Relaxed structures: Ru3Rh

The amount of Ag in Ru3Rh was varied, by putting it in place of one Ru atom (site 3 of 5) in cells of 48 and 12 atoms. In each cell the atoms and the lattice relaxed.

Ru3Rh (P-6m2), relaxed in rev-vdW-DF2 (VASP):
{"group": "P-6m2", "cell": {"a": 2.706, "c": 25.655}, "sites": [["Rh", "1e", "2/3", "1/3", 0], ["Rh", "2i", "2/3", "1/3", 0.1673], ["Ru", "1f", "2/3", "1/3", 0.5], ["Ru", "2h", "1/3", "2/3", 0.0836], ["Ru", "2h", "1/3", "2/3", 0.2523], ["Ru", "2h", "1/3", "2/3", 0.417], ["Ru", "2i", "2/3", "1/3", 0.3341]]}

Ru3Rh (P-6m2), relaxed in SCAN (VASP):
{"group": "P-6m2", "cell": {"a": 2.684, "c": 25.391}, "sites": [["Rh", "1e", "2/3", "1/3", 0], ["Rh", "2i", "2/3", "1/3", 0.1676], ["Ru", "1f", "2/3", "1/3", 0.5], ["Ru", "2h", "1/3", "2/3", 0.0838], ["Ru", "2h", "1/3", "2/3", 0.253], ["Ru", "2h", "1/3", "2/3", 0.4171], ["Ru", "2i", "2/3", "1/3", 0.3344]]}

Ag substituting for Ru (site 3 of 5) in Ru3Rh (P-6m2), 2.78% Ag, relaxed in r2SCAN (our DFT code):
{"group": "P3m1", "cell": {"a": 5.414, "c": 25.73}, "sites": [["Ag", "1a", 0, 0, 0.7494], ["Rh", "1c", "2/3", "1/3", 0.0005], ["Rh", "1c", "2/3", "1/3", 0.1677], ["Rh", "1c", "2/3", "1/3", 0.8321], ["Rh", "3d", 0.1665, 0.333, 0.0009], ["Rh", "3d", 0.1665, 0.3331, 0.1672], ["Rh", "3d", 0.1683, 0.3366, 0.8357], ["Ru", "1a", 0, 0, 0.0838], ["Ru", "1a", 0, 0, 0.2522], ["Ru", "1a", 0, 0, 0.4169], ["Ru", "1a", 0, 0, 0.5824], ["Ru", "1a", 0, 0, 0.9175], ["Ru", "1c", "2/3", "1/3", 0.3337], ["Ru", "1c", "2/3", "1/3", 0.5001], ["Ru", "1c", "2/3", "1/3", 0.6666], ["Ru", "3d", 0.0001, 0.5001, 0.2519], ["Ru", "3d", 0.0009, 0.5004, 0.7478], ["Ru", "3d", 0.1666, 0.3332, 0.3335], ["Ru", "3d", "1/6", 0.3333, 0.4991], ["Ru", "3d", 0.1679, 0.3358, 0.6633], ["Ru", "3d", 0.5002, 0.0005, 0.416], ["Ru", "3d", 0.5005, 0.001, 0.5819], ["Ru", "3d", 0.5007, 0.0014, 0.084], ["Ru", "3d", 0.5015, 0.003, 0.9176]]}

Ag substituting for Ru (site 3 of 5) in Ru3Rh (P-6m2), 2.78% Ag, relaxed in PBEsol (our DFT code):
{"group": "P3m1", "cell": {"a": 5.388, "c": 25.628}, "sites": [["Ag", "1a", 0, 0, 0.7493], ["Rh", "1c", "2/3", "1/3", 0.0004], ["Rh", "1c", "2/3", "1/3", 0.1676], ["Rh", "1c", "2/3", "1/3", 0.8324], ["Rh", "3d", 0.1665, 0.333, 0.0009], ["Rh", "3d", 0.1666, 0.3331, 0.1671], ["Rh", "3d", 0.1681, 0.3363, 0.8355], ["Ru", "1a", 0, 0, 0.0837], ["Ru", "1a", 0, 0, 0.252], ["Ru", "1a", 0, 0, 0.4169], ["Ru", "1a", 0, 0, 0.5825], ["Ru", "1a", 0, 0, 0.9174], ["Ru", "1c", "2/3", "1/3", 0.3336], ["Ru", "1c", "2/3", "1/3", 0.5001], ["Ru", "1c", "2/3", "1/3", 0.6666], ["Ru", "3d", 0.0001, 0.5, 0.2517], ["Ru", "3d", 0.0006, 0.5003, 0.7481], ["Ru", "3d", 0.1666, 0.3333, 0.3335], ["Ru", "3d", 0.1667, 0.3333, 0.4992], ["Ru", "3d", 0.168, 0.3359, 0.6636], ["Ru", "3d", 0.5002, 0.0004, 0.4161], ["Ru", "3d", 0.5005, 0.0009, 0.582], ["Ru", "3d", 0.5007, 0.0014, 0.0839], ["Ru", "3d", 0.5013, 0.0025, 0.9176]]}

Ag substituting for Ru (site 3 of 5) in Ru3Rh (P-6m2), 2.78% Ag, relaxed in HSE06 (our DFT code):
{"group": "P3m1", "cell": {"a": 5.378, "c": 25.541}, "sites": [["Ag", "1a", 0, 0, 0.7493], ["Rh", "1c", "2/3", "1/3", 0.0005], ["Rh", "1c", "2/3", "1/3", 0.1678], ["Rh", "1c", "2/3", "1/3", 0.8319], ["Rh", "3d", 0.1664, 0.3329, 0.0011], ["Rh", "3d", 0.1665, 0.333, 0.1671], ["Rh", "3d", 0.1685, 0.337, 0.836], ["Ru", "1a", 0, 0, 0.0837], ["Ru", "1a", 0, 0, 0.2527], ["Ru", "1a", 0, 0, 0.417], ["Ru", "1a", 0, 0, 0.5825], ["Ru", "1a", 0, 0, 0.9176], ["Ru", "1c", "2/3", "1/3", 0.3338], ["Ru", "1c", "2/3", "1/3", 0.5004], ["Ru", "1c", "2/3", "1/3", 0.6665], ["Ru", "3d", 0.0002, 0.5001, 0.2523], ["Ru", "3d", 0.0004, 0.5002, 0.7474], ["Ru", "3d", 0.1664, 0.3327, 0.3336], ["Ru", "3d", 0.1668, 0.3337, 0.499], ["Ru", "3d", 0.168, 0.336, 0.6629], ["Ru", "3d", 0.5003, 0.0006, 0.4158], ["Ru", "3d", 0.5005, 0.0009, 0.5817], ["Ru", "3d", 0.5012, 0.0024, 0.084], ["Ru", "3d", 0.5018, 0.0036, 0.9178]]}

Ag substituting for Ru (site 3 of 5) in Ru3Rh (P-6m2), 11.1% Ag, relaxed in r2SCAN (our DFT code):
12
Lattice="2.7126 0 0 -1.3563 2.3491 0 0 0 26.089" pbc="T T T"
Rh 1.356 0.783 0.115
Ru 0 1.566 2.25
Rh 1.356 0.783 4.403
Ru 0 1.566 6.583
Ru 1.356 0.783 8.665
Ru 0 1.566 10.79
Ru 1.356 0.783 12.934
Ru 0 1.566 15.061
Ru 1.356 0.783 17.105
Ag 0 1.566 19.546
Rh 1.356 0.783 21.97
Ru 0 1.566 24.067

Ag substituting for Ru (site 3 of 5) in Ru3Rh (P-6m2), 11.1% Ag, relaxed in PBEsol (our DFT code):
12
Lattice="2.6992 0 0 -1.3496 2.3375 0 0 0 25.9431" pbc="T T T"
Rh 1.35 0.779 0.103
Ru 0 1.558 2.23
Rh 1.35 0.779 4.373
Ru 0 1.558 6.541
Ru 1.35 0.779 8.62
Ru 0 1.558 10.738
Ru 1.35 0.779 12.874
Ru 0 1.558 14.993
Ru 1.35 0.779 17.035
Ag 0 1.558 19.437
Rh 1.35 0.779 21.827
Ru 0 1.558 23.917

Ag substituting for Ru (site 3 of 5) in Ru3Rh (P-6m2), 11.1% Ag, relaxed in rev-vdW-DF2 (VASP):
12
Lattice="2.7131 0 0 -1.3565 2.3496 0 0 0 26.0811" pbc="T T T"
Rh 1.357 0.783 0.11
Ru 0 1.566 2.247
Rh 1.357 0.783 4.401
Ru 0 1.566 6.583
Ru 1.357 0.783 8.667
Ru 0 1.566 10.793
Ru 1.357 0.783 12.936
Ru 0 1.566 15.063
Ru 1.357 0.783 17.111
Ag 0 1.566 19.535
Rh 1.357 0.783 21.95
Ru 0 1.566 24.051

Ag substituting for Ru (site 3 of 5) in Ru3Rh (P-6m2), 11.1% Ag, relaxed in SCAN (VASP):
12
Lattice="2.6907 0 0 -1.3453 2.3302 0 0 0 25.8802" pbc="T T T"
Rh 1.345 0.777 0.124
Ru 0 1.553 2.241
Rh 1.345 0.777 4.381
Ru 0 1.553 6.553
Ru 1.345 0.777 8.601
Ru 0 1.553 10.7
Ru 1.345 0.777 12.823
Ru 0 1.553 14.926
Ru 1.345 0.777 16.934
Ag 0 1.553 19.376
Rh 1.345 0.777 21.803
Ru 0 1.553 23.88

Ag substituting for Ru (site 3 of 5) in Ru3Rh (P-6m2), 11.1% Ag, relaxed in HSE06 (our DFT code):
12
Lattice="2.6928 0 0 -1.3464 2.3321 0 0 0 25.9817" pbc="T T T"
Rh 1.346 0.777 0.13
Ru 0 1.555 2.243
Rh 1.346 0.777 4.389
Ru 0 1.555 6.56
Ru 1.346 0.777 8.623
Ru 0 1.555 10.721
Ru 1.346 0.777 12.883
Ru 0 1.555 14.98
Ru 1.346 0.777 17.007
Ag 0 1.555 19.467
Rh 1.346 0.777 21.911
Ru 0 1.555 23.987
